Relaxed structures: ZnTe

In ZnTe, one Te atom in 16 was replaced by P, Sb or Bi. All runs used one cell of 32 atoms, in which the atoms and the lattice relaxed.

P substituting for Te in ZnTe (F-43m), 1 in 16, relaxed in PBEsol (GPAW):
{"group": "I-43m", "cell": {"a": 12.016}, "sites": [["P", "2a", 0, 0, 0], ["Te", "6b", 0, 0, 0.5], ["Te", "24g", 0.0018, 0.2472, 0.7528], ["Zn", "8c", 0.111, 0.111, 0.889], ["Zn", "24g", 0.1259, 0.3737, 0.6263]]}

Bi substituting for Te in ZnTe (F-43m), 1 in 16, relaxed in PBEsol (GPAW):
{"group": "I-43m", "cell": {"a": 12.125}, "sites": [["Bi", "2a", 0, 0, 0], ["Te", "6b", 0, 0, 0.5], ["Te", "24g", 0.0004, 0.2508, 0.7492], ["Zn", "8c", 0.1253, 0.1253, 0.8747], ["Zn", "24g", 0.1245, 0.1245, 0.3745]]}
